Relaxed structures: Sr2GaVN4

In Sr2GaVN4, every V atom was replaced by P, As, Nb or Ta. Each began in the structure of Sr2GaVN4, and the atoms and the lattice relaxed within its symmetry.

Sr2GaTaN4 (P4mm), unstable to distortion according to a learned potential, relaxed in PBEsol (VASP):
{"group": "P4mm", "cell": {"a": 3.894, "c": 7.872}, "sites": [["Ga", "1b", 0.5, 0.5, 0.3962], ["N", "1a", 0, 0, 0.8288], ["N", "1b", 0.5, 0.5, 0.1584], ["N", "2c", 0, 0.5, 0.505], ["Sr", "1a", 0, 0, 0.1633], ["Sr", "1b", 0.5, 0.5, 0.8536], ["Ta", "1a", 0, 0, 0.5897]]}

Sr2GaNbN4 (P4mm), held on the lattice of Sr2GaVN4, relaxed in PBEsol (VASP):
{"group": "P4mm", "cell": {"a": 3.804, "c": 7.585}, "sites": [["Ga", "1b", 0.5, 0.5, 0.3957], ["N", "1a", 0, 0, 0.8364], ["N", "1b", 0.5, 0.5, 0.1534], ["N", "2c", 0, 0.5, 0.5014], ["Nb", "1a", 0, 0, 0.5926], ["Sr", "1a", 0, 0, 0.1695], ["Sr", "1b", 0.5, 0.5, 0.8497]]}
